Relaxed structures: Ge2Si2C

One point defect at a time was put into Ge2Si2C: C vacancy (site 1 of 2); Ge vacancy (next to 1 C). The perfect cell has 50 atoms. Its lattice was held, and the atoms relaxed.

A neutral C vacancy (site 1 of 2) in Ge2Si2C (Cm), 50-atom cell, relaxed in r2SCAN:
49
Lattice="4.3631 0 -7.6864 -6.0352 -9.0474 -0.0203 -6.0352 9.0474 -0.0203" pbc="T T T"
Si -3.093 -3.65 -6.879
Si -3.091 0.017 -6.887
Si -3.091 3.602 -6.887
Si -3.093 7.269 -6.879
Si -2.185 -7.238 -6.778
C -1.187 0.04 -6.754
C -1.187 3.579 -6.754
C -1.212 -3.515 -6.743
C -1.212 7.134 -6.743
Ge -0.624 1.809 -5.764
Ge -0.813 -5.265 -5.724
Ge -0.726 -1.748 -5.749
Ge -6.848 -0.163 -5.745
Ge -0.726 5.367 -5.749
Ge -4.228 -7.238 -5.072
Ge -4.491 -0.005 -4.953
Ge -4.491 3.623 -4.953
Ge -4.454 -3.641 -4.941
Ge 1.582 -1.787 -4.921
Si -1.703 -1.811 -3.553
Si -1.652 1.809 -3.593
Si -1.703 5.43 -3.553
Si -4.022 -5.446 -3.504
Si -1.691 -5.378 -3.52
Si -4.034 -1.817 -3.503
Si -7.726 -0.05 -3.541
Si -10.057 0.018 -3.524
Si -4.03 1.809 -3.521
Si -4.034 5.436 -3.503
Ge -6.918 -5.428 -2.328
Ge -6.893 -1.83 -2.291
Ge -0.883 -0.001 -2.307
Ge -6.917 1.809 -2.348
Ge -6.893 5.449 -2.291
C -4.974 -5.372 -1.885
C -4.956 1.809 -1.854
C -4.974 8.991 -1.885
C -4.934 -1.789 -1.838
C -4.934 5.408 -1.838
Ge -4.711 -7.238 -0.836
Ge -4.572 -3.6 -0.814
Ge -4.518 0.045 -0.797
Ge -4.518 3.574 -0.797
Ge -4.572 7.219 -0.814
Si -8.241 -1.83 -0.364
Si -8.312 1.809 -0.4
Si -8.241 5.449 -0.364
Si -8.11 -5.603 -0.298
Si -2.075 0.175 -0.278

A neutral C vacancy (site 1 of 2) in Ge2Si2C (Cm), 50-atom cell, relaxed in PBEsol:
49
Lattice="4.3555 0 -7.6711 -6.0256 -9.0087 -0.0208 -6.0256 9.0087 -0.0208" pbc="T T T"
Si -3.088 -3.646 -6.868
Si -3.081 0.02 -6.874
Si -3.081 3.584 -6.874
Si -3.088 7.25 -6.868
Si -2.157 -7.207 -6.76
C -1.209 -3.494 -6.738
C -1.182 0.043 -6.746
C -1.182 3.561 -6.746
C -1.209 7.097 -6.738
Ge -0.729 -1.736 -5.753
Ge -6.836 -0.161 -5.76
Ge -0.624 1.802 -5.77
Ge -0.729 5.34 -5.753
Ge -0.811 -5.244 -5.739
Ge -4.207 -7.207 -5.102
Ge -4.449 -3.635 -4.931
Ge 1.576 -1.77 -4.91
Ge -4.486 -0.007 -4.944
Ge -4.486 3.61 -4.944
Si -1.7 -1.803 -3.555
Si -7.717 -0.053 -3.552
Si -1.643 1.802 -3.595
Si -1.7 5.406 -3.555
Si -4.023 -5.439 -3.481
Si -1.692 -5.353 -3.532
Si -4.026 -1.814 -3.483
Si -10.048 0.034 -3.502
Si -4.018 1.802 -3.502
Si -4.026 5.418 -3.483
Ge -6.897 1.802 -2.35
Ge -6.912 -5.404 -2.305
Ge -6.873 -1.819 -2.283
Ge -0.886 -0.001 -2.284
Ge -6.873 5.423 -2.283
C -4.969 -5.348 -1.864
C -4.969 8.951 -1.864
C -4.923 -1.776 -1.822
C -4.946 1.802 -1.842
C -4.923 5.38 -1.822
Ge -4.71 -7.207 -0.829
Ge -4.57 -3.584 -0.816
Ge -4.512 0.044 -0.8
Ge -4.512 3.559 -0.8
Ge -4.57 7.188 -0.816
Si -8.236 -1.825 -0.362
Si -8.308 1.802 -0.41
Si -8.11 -5.62 -0.271
Si -2.211 -3.58 -0.342
Si -2.084 0.215 -0.25

A neutral Ge vacancy (next to 1 C) in Ge2Si2C (Cm), 50-atom cell, relaxed in r2SCAN (doubtful: the result may have an error that comes from the set-up or the analysis):
49
Lattice="4.3631 0 -7.6864 -6.0352 -9.0474 -0.0203 -6.0352 9.0474 -0.0203" pbc="T T T"
Si -3.08 -7.294 -6.964
Si -3.08 7.294 -6.964
Si -3.049 -3.642 -6.874
Si -3.052 0 -6.889
Si -3.049 3.642 -6.874
C -1.194 -7.244 -6.749
C -1.166 -3.634 -6.727
C -1.15 0 -6.74
C -1.166 3.634 -6.727
C -1.194 7.244 -6.749
Ge -6.775 0 -5.773
Ge -0.699 -5.444 -5.735
Ge -0.728 -1.763 -5.682
Ge -0.728 1.763 -5.682
Ge -0.699 5.444 -5.735
Ge -4.419 -7.265 -4.955
Ge -4.474 0 -4.956
Ge -4.419 7.265 -4.955
Ge -4.403 -3.601 -4.92
Ge -4.403 3.601 -4.92
Si -1.662 -5.276 -3.551
Si -7.739 0 -3.59
Si -1.662 5.276 -3.551
Si -4.002 -5.435 -3.503
Si -3.991 -1.77 -3.482
Si -10.118 0 -3.459
Si -3.991 1.77 -3.482
Si -4.002 5.435 -3.503
Si -1.669 -1.271 -3.403
Si -1.669 1.271 -3.403
Ge -6.896 -5.695 -2.361
Ge -6.923 -1.871 -2.355
Ge -6.923 1.871 -2.355
Ge -6.896 5.695 -2.361
C -4.952 -5.495 -1.856
C -4.973 -1.813 -1.858
C -4.973 1.813 -1.858
C -4.952 5.495 -1.856
C -10.792 0 -1.749
Ge -4.531 -7.28 -0.789
Ge -4.569 -3.628 -0.812
Ge -4.537 0 -0.819
Ge -4.569 3.628 -0.812
Ge -4.531 7.28 -0.789
Si -2.089 0 -0.651
Si -8.216 -5.44 -0.396
Si -8.194 -1.83 -0.356
Si -8.194 1.83 -0.356
Si -8.216 5.44 -0.396

A neutral Ge vacancy (next to 1 C) in Ge2Si2C (Cm), 50-atom cell, relaxed in PBEsol (doubtful: the result may have an error that comes from the set-up or the analysis):
49
Lattice="4.3555 0 -7.6711 -6.0256 -9.0087 -0.0208 -6.0256 9.0087 -0.0208" pbc="T T T"
Si -3.077 -7.289 -6.967
Si -3.077 7.289 -6.967
Si -3.039 -3.631 -6.855
Si -3.033 0 -6.867
Si -3.039 3.631 -6.855
C -1.194 -7.217 -6.739
C -1.159 -3.625 -6.715
C -1.139 0 -6.722
C -1.159 3.625 -6.715
C -1.194 7.217 -6.739
Ge -6.767 0 -5.772
Ge -0.706 -5.43 -5.739
Ge -0.747 -1.77 -5.669
Ge -0.747 1.77 -5.669
Ge -0.706 5.43 -5.739
Ge -4.401 -3.578 -4.908
Ge 1.606 -1.773 -4.942
Ge -4.459 0 -4.942
Ge 1.606 1.773 -4.942
Ge -4.401 3.578 -4.908
Si -1.658 -5.251 -3.55
Si -7.74 0 -3.592
Si -1.658 5.251 -3.55
Si -3.994 -5.418 -3.482
Si -3.994 5.418 -3.482
Si -3.964 -1.762 -3.444
Si -1.64 -1.247 -3.372
Si -10.117 0 -3.441
Si -1.64 1.247 -3.372
Si -3.964 1.762 -3.444
Ge -6.876 -5.672 -2.359
Ge -6.903 -1.861 -2.35
Ge -6.903 1.861 -2.35
Ge -6.876 5.672 -2.359
C -4.942 -5.469 -1.841
C -4.963 -1.807 -1.837
C -4.963 1.807 -1.837
C -4.942 5.469 -1.841
C -10.829 0 -1.749
Ge -4.537 -7.251 -0.793
Ge -4.569 -3.615 -0.813
Ge -4.514 0 -0.806
Si -2.055 0 -0.752
Ge -4.569 3.615 -0.813
Ge -4.537 7.251 -0.793
Si -8.211 -5.42 -0.4
Si -8.192 -1.821 -0.357
Si -8.192 1.821 -0.357
Si -8.211 5.42 -0.4
